Relaxed structures: Li2O

In Li2O, a fraction x of the O atoms was replaced by Se. Every composition used one cell of 12 atoms with 4 of these sites, and the atoms and the lattice relaxed.

Li8SeO3 (Pm-3m), unstable to distortion according to a learned potential, relaxed in PBE (Quantum ESPRESSO):
{"group": "Pm-3m", "cell": {"a": 5.03}, "sites": [["Li", "8g", 0.2675, 0.2675, 0.2675], ["O", "3c", 0, 0.5, 0.5], ["Se", "1a", 0, 0, 0]]}
